Relaxed structures: WNi4

In WNi4, every Ni atom was replaced by Cu or Pd. Each began in the structure of WNi4, and the atoms and the lattice relaxed within its symmetry.

WNi4 (I4/m), relaxed in vdW-DF3-opt1 (Quantum ESPRESSO):
{"group": "I4/m", "cell": {"a": 5.676, "c": 3.518}, "sites": [["Ni", "8h", 0.0995, 0.6988, 0.5], ["W", "2a", 0, 0, 0]]}

WNi4 (I4/m), relaxed in r2SCAN+SOC (our DFT code):
{"group": "I4/m", "cell": {"a": 5.683, "c": 3.516}, "sites": [["Ni", "8h", 0.0994, 0.699, 0.5], ["W", "2a", 0, 0, 0]]}

WNi4 (I4/m), relaxed in HISS (our DFT code):
{"group": "I4/m", "cell": {"a": 5.659, "c": 3.477}, "sites": [["Ni", "8h", 0.0992, 0.7008, 0.5], ["W", "2a", 0, 0, 0]]}

WCu4 (I4/m), relaxed in vdW-DF3-opt1 (Quantum ESPRESSO):
{"group": "I4/m", "cell": {"a": 5.64, "c": 3.864}, "sites": [["Cu", "8h", 0.0905, 0.6997, 0.5], ["W", "2a", 0, 0, 0]]}

WCu4 (I4/m), relaxed in LDA (VASP):
{"group": "I4/m", "cell": {"a": 5.582, "c": 3.831}, "sites": [["Cu", "8h", 0.0898, 0.6995, 0.5], ["W", "2a", 0, 0, 0]]}

WCu4 (I4/m), relaxed in r2SCAN+SOC (our DFT code):
{"group": "I4/m", "cell": {"a": 5.651, "c": 3.882}, "sites": [["Cu", "8h", 0.0907, 0.6997, 0.5], ["W", "2a", 0, 0, 0]]}

WCu4 (I4/m), relaxed in HSE06 (our DFT code):
{"group": "I4/m", "cell": {"a": 5.666, "c": 3.937}, "sites": [["Cu", "8h", 0.0911, 0.7002, 0.5], ["W", "2a", 0, 0, 0]]}

WCu4 (I4/m), relaxed in HISS (our DFT code):
{"group": "I4/m", "cell": {"a": 5.637, "c": 3.943}, "sites": [["Cu", "8h", 0.0904, 0.6999, 0.5], ["W", "2a", 0, 0, 0]]}

WPd4 (I4/m), relaxed in vdW-DF3-opt1 (Quantum ESPRESSO):
{"group": "I4/m", "cell": {"a": 6.196, "c": 3.838}, "sites": [["Pd", "8h", 0.1021, 0.7056, 0.5], ["W", "2a", 0, 0, 0]]}

WPd4 (I4/m), relaxed in r2SCAN+SOC (our DFT code):
{"group": "I4/m", "cell": {"a": 6.217, "c": 3.833}, "sites": [["Pd", "8h", 0.1019, 0.7063, 0.5], ["W", "2a", 0, 0, 0]]}

WPd4 (I4/m), relaxed in HSE06 (our DFT code):
{"group": "I4/m", "cell": {"a": 6.211, "c": 3.809}, "sites": [["Pd", "8h", 0.1014, 0.7071, 0.5], ["W", "2a", 0, 0, 0]]}

WPd4 (I4/m), relaxed in HISS (our DFT code):
{"group": "I4/m", "cell": {"a": 6.208, "c": 3.788}, "sites": [["Pd", "8h", 0.1008, 0.7075, 0.5], ["W", "2a", 0, 0, 0]]}

WPd4 (I4/m), held on the lattice of WNi4, relaxed in r2SCAN (our DFT code):
{"group": "I4/m", "cell": {"a": 5.683, "c": 3.515}, "sites": [["Pd", "8h", 0.1007, 0.702, 0.5], ["W", "2a", 0, 0, 0]]}

WPd4 (I4/m), held on the lattice of WNi4, relaxed in vdW-DF3-opt1 (Quantum ESPRESSO):
{"group": "I4/m", "cell": {"a": 5.676, "c": 3.517}, "sites": [["Pd", "8h", 0.1007, 0.7018, 0.5], ["W", "2a", 0, 0, 0]]}

WPd4 (I4/m), held on the lattice of WNi4, relaxed in LDA (VASP):
{"group": "I4/m", "cell": {"a": 5.617, "c": 3.478}, "sites": [["Pd", "8h", 0.1007, 0.7018, 0.5], ["W", "2a", 0, 0, 0]]}

WPd4 (I4/m), held on the lattice of WNi4, relaxed in r2SCAN+SOC (our DFT code):
{"group": "I4/m", "cell": {"a": 5.683, "c": 3.516}, "sites": [["Pd", "8h", 0.1007, 0.702, 0.5], ["W", "2a", 0, 0, 0]]}

WPd4 (I4/m), held on the lattice of WNi4, relaxed in HSE06 (our DFT code):
{"group": "I4/m", "cell": {"a": 5.683, "c": 3.499}, "sites": [["Pd", "8h", 0.1007, 0.7023, 0.5], ["W", "2a", 0, 0, 0]]}

WPd4 (I4/m), held on the lattice of WNi4, relaxed in HISS (our DFT code):
{"group": "I4/m", "cell": {"a": 5.659, "c": 3.477}, "sites": [["Pd", "8h", 0.1005, 0.7024, 0.5], ["W", "2a", 0, 0, 0]]}
